Relaxed structures: Pb6SnSe7

In Pb6SnSe7, every Pb atom was replaced by Zn, Ge or Cd. Each began in the structure of Pb6SnSe7, and the atoms and the lattice relaxed within its symmetry.

Cd6SnSe7 (I4/mmm), held on the lattice of Pb6SnSe7, relaxed in PBE:
{"group": "I4/mmm", "cell": {"a": 4.382, "c": 43.378}, "sites": [["Cd", "4e", 0, 0, 0.1311], ["Cd", "4e", 0, 0, 0.2776], ["Cd", "4e", 0, 0, 0.4306], ["Se", "2b", 0, 0, 0.5], ["Se", "4e", 0, 0, 0.0674], ["Se", "4e", 0, 0, 0.2149], ["Se", "4e", 0, 0, 0.3673], ["Sn", "2a", 0, 0, 0]]}
